Relaxed structures: Ni3Fe

In Ni3Fe, one Ni atom in 24 was replaced by Ti, Nb or Ir. All runs used one cell of 32 atoms, in which the atoms and the lattice relaxed.

Ti substituting for Ni in Ni3Fe (Pm-3m), 1 in 24, spin-polarized, relaxed in PBEsol (doubtful):
{"group": "P4/mmm", "cell": {"a": 7.005, "c": 7.008}, "sites": [["Fe", "4j", 0.2556, 0.2556, 0], ["Fe", "4k", 0.2497, 0.2497, 0.5], ["Ni", "1b", 0, 0, 0.5], ["Ni", "1c", 0.5, 0.5, 0], ["Ni", "1d", 0.5, 0.5, 0.5], ["Ni", "2e", 0, 0.5, 0.5], ["Ni", "2f", 0, 0.5, 0], ["Ni", "8s", 0, 0.2539, 0.2516], ["Ni", "8t", 0.2501, 0.5, 0.2517], ["Ti", "1a", 0, 0, 0]]}

Ti substituting for Ni in Ni3Fe (Pm-3m), 1 in 24, spin-polarized, relaxed in r2SCAN (doubtful):
{"group": "P4/mmm", "cell": {"a": 7.062, "c": 7.057}, "sites": [["Fe", "4j", 0.257, 0.257, 0], ["Fe", "4k", 0.2497, 0.2497, 0.5], ["Ni", "1b", 0, 0, 0.5], ["Ni", "1c", 0.5, 0.5, 0], ["Ni", "1d", 0.5, 0.5, 0.5], ["Ni", "2e", 0, 0.5, 0.5], ["Ni", "2f", 0, 0.5, 0], ["Ni", "8s", 0, 0.2539, 0.2518], ["Ni", "8t", 0.2501, 0.5, 0.2523], ["Ti", "1a", 0, 0, 0]]}

Nb substituting for Ni in Ni3Fe (Pm-3m), 1 in 24, spin-polarized, relaxed in PBEsol:
{"group": "P4/mmm", "cell": {"a": 7.013, "c": 7.042}, "sites": [["Fe", "4j", 0.2571, 0.2571, 0], ["Fe", "4k", 0.2502, 0.2502, 0.5], ["Nb", "1a", 0, 0, 0], ["Ni", "1b", 0, 0, 0.5], ["Ni", "1c", 0.5, 0.5, 0], ["Ni", "1d", 0.5, 0.5, 0.5], ["Ni", "2e", 0, 0.5, 0.5], ["Ni", "2f", 0, 0.5, 0], ["Ni", "8s", 0, 0.2556, 0.2541], ["Ni", "8t", 0.2504, 0.5, 0.2521]]}

Nb substituting for Ni in Ni3Fe (Pm-3m), 1 in 24, spin-polarized, relaxed in r2SCAN:
{"group": "P4/mmm", "cell": {"a": 7.069, "c": 7.097}, "sites": [["Fe", "4j", 0.2588, 0.2588, 0], ["Fe", "4k", 0.2502, 0.2502, 0.5], ["Nb", "1a", 0, 0, 0], ["Ni", "1b", 0, 0, 0.5], ["Ni", "1c", 0.5, 0.5, 0], ["Ni", "1d", 0.5, 0.5, 0.5], ["Ni", "2e", 0, 0.5, 0.5], ["Ni", "2f", 0, 0.5, 0], ["Ni", "8s", 0, 0.2555, 0.2546], ["Ni", "8t", 0.2504, 0.5, 0.2531]]}

Ir substituting for Ni in Ni3Fe (Pm-3m), 1 in 24, spin-polarized, relaxed in PBEsol:
{"group": "P4/mmm", "cell": {"a": 6.998, "c": 7.023}, "sites": [["Fe", "4j", 0.2542, 0.2542, 0], ["Fe", "4k", 0.2502, 0.2502, 0.5], ["Ir", "1a", 0, 0, 0], ["Ni", "1b", 0, 0, 0.5], ["Ni", "1c", 0.5, 0.5, 0], ["Ni", "1d", 0.5, 0.5, 0.5], ["Ni", "2e", 0, 0.5, 0.5], ["Ni", "2f", 0, 0.5, 0], ["Ni", "8s", 0, 0.2533, 0.2535], ["Ni", "8t", 0.2504, 0.5, 0.2511]]}

Ir substituting for Ni in Ni3Fe (Pm-3m), 1 in 24, spin-polarized, relaxed in r2SCAN:
{"group": "P4/mmm", "cell": {"a": 7.051, "c": 7.085}, "sites": [["Fe", "4j", 0.254, 0.254, 0], ["Fe", "4k", 0.2502, 0.2502, 0.5], ["Ir", "1a", 0, 0, 0], ["Ni", "1b", 0, 0, 0.5], ["Ni", "1c", 0.5, 0.5, 0], ["Ni", "1d", 0.5, 0.5, 0.5], ["Ni", "2e", 0, 0.5, 0.5], ["Ni", "2f", 0, 0.5, 0], ["Ni", "8s", 0, 0.2535, 0.2543], ["Ni", "8t", 0.2503, 0.5, 0.2512]]}
